Trigonal LiThNSe from first principles

The starting structure is a calculated one from the Alexandria database (agm005203541).

HSE06: hybrid DFT (our DFT code), gave the structure
r2SCAN: meta-GGA DFT (our DFT code), relaxed for itself
r2SCAN+SOC: meta-GGA DFT (our DFT code), relaxed for itself

Computing times, on virtual CPUs of a shared AMD EPYC server
Method | k-points | One run
HSE06 (our DFT code) | 4×4×4 | 85 s on 1 CPU
r2SCAN (our DFT code) | 7×7×7 | 58 s on 1 CPU
MGGAC (VASP) | 7×7×7 | not given
r2SCAN+SOC (our DFT code) | 7×7×7 | 2.2 min on 1 CPU
PBE0-1/3 (our DFT code) | 4×4×4 | 1.8 min on 1 CPU
One run is the wall time to compute the 8-atom cell from scratch, at fixed geometry with those k-points, plus any analysis of its bands, orbitals and charges, which differs between methods. Semilocal runs correct the energies, forces and stresses of HSE06 (our DFT code) and PBE0-1/3 (our DFT code) for a coarse k-mesh, and a single run's time leaves them out.

The HSE06 k-mesh is coarse, which can put its gap about 0.05 eV off.

The crystal is trigonal (R-3m). Its primitive cell in fractional coordinates:
a, b, c = 4.061, 4.061, 10.858 Å; α, β, γ = 90°, 100.78°, 60°
Li 0.6111 0.1945 0.4166
Li 0.3889 0.8055 0.5834
N 0.3899 0.305 0.0849
N 0.6101 0.695 0.9151
Se 0.7755 0.1123 0.6632
Se 0.2245 0.8877 0.3368
Th 0.2427 0.3786 0.8641
Th 0.7573 0.6214 0.1359

Property | Method and value
Band gap (eV) | HSE06 gives 2.73, r2SCAN gives 2.06, r2SCAN+SOC gives 1.99
Formation energy (eV/atom) | HSE06 gives −1.828, r2SCAN gives −1.914, r2SCAN+SOC gives −1.910
Volume per atom (Å³) | HSE06 gives 18.93, r2SCAN gives 19.14, r2SCAN+SOC gives 19.11
Harmonic-mean electron mass (m_e) | r2SCAN gives 0.581, r2SCAN+SOC gives 0.573
Harmonic-mean hole mass (m_e) | r2SCAN gives 1.03, r2SCAN+SOC gives 1.03
Highest TO phonon at Γ (cm⁻¹) | HSE06 gives 578, r2SCAN gives 567

In HSE06 the gap is indirect. PBE0-1/3 typically makes a semiconductor's gap 1.1 eV too wide. The hybrid PBE0-1/3 in our DFT code disagrees on the band gap, giving 4.07 eV.

At 0 K, HSE06 finds no imaginary vibration at the zone centre.